Relaxed structures: ZnO

Biaxial strain was applied to ZnO in the (001) plane. Positive strain is tensile. The atoms and the rest of the lattice relaxed, so that the only stress is the imposed one.

ZnO (P4/mmm), -2.4% biaxial strain in the (001) plane, relaxed in rVV10:
{"group": "P4/mmm", "cell": {"a": 2.792, "c": 3.504}, "sites": [["O", "1a", 0, 0, 0], ["Zn", "1c", 0.5, 0.5, 0]]}

ZnO (P4/mmm), -1.2% biaxial strain in the (001) plane, relaxed in rVV10:
{"group": "P4/mmm", "cell": {"a": 2.826, "c": 3.51}, "sites": [["O", "1a", 0, 0, 0], ["Zn", "1c", 0.5, 0.5, 0]]}

ZnO (P4/mmm), +1.2% biaxial strain in the (001) plane, relaxed in rVV10:
{"group": "P4/mmm", "cell": {"a": 2.895, "c": 3.521}, "sites": [["O", "1a", 0, 0, 0], ["Zn", "1c", 0.5, 0.5, 0]]}

ZnO (P4/mmm), +2.4% biaxial strain in the (001) plane, relaxed in rVV10:
{"group": "P4/mmm", "cell": {"a": 2.929, "c": 3.527}, "sites": [["O", "1a", 0, 0, 0], ["Zn", "1c", 0.5, 0.5, 0]]}

ZnO (P4/mmm), +2.4% biaxial strain in the (001) plane, other dimensions held, relaxed in rVV10:
{"group": "P4/mmm", "cell": {"a": 2.929, "c": 3.516}, "sites": [["O", "1a", 0, 0, 0], ["Zn", "1c", 0.5, 0.5, 0]]}
